Relaxed structures: NiCl2

Biaxial strain was applied to a sheet of NiCl2 in its plane. Positive strain is tensile. Only the atoms relaxed in the strained cells.

A sheet of NiCl2, -1.2% biaxial strain in its plane, spin-polarized, relaxed in PBEsol (GPAW):
3
Lattice="3.3743 0 0 -1.6872 2.9222 0 0 0 15.6186" pbc="T T F"
Cl 1.687 0.974 6.501
Ni 0 0 7.809
Cl 0 1.948 9.118

A sheet of NiCl2, +1.2% biaxial strain in its plane, spin-polarized, relaxed in PBEsol (GPAW):
3
Lattice="3.4563 0 0 -1.7281 2.9932 0 0 0 15.6186" pbc="T T F"
Cl 1.728 0.998 6.536
Ni 0 0 7.809
Cl 0 1.995 9.083

A sheet of NiCl2, +2.4% biaxial strain in its plane, spin-polarized, relaxed in PBEsol (GPAW):
3
Lattice="3.4973 0 0 -1.7486 3.0287 0 0 0 15.6186" pbc="T T F"
Cl 1.749 1.01 6.552
Ni 0 0 7.809
Cl 0 2.019 9.066
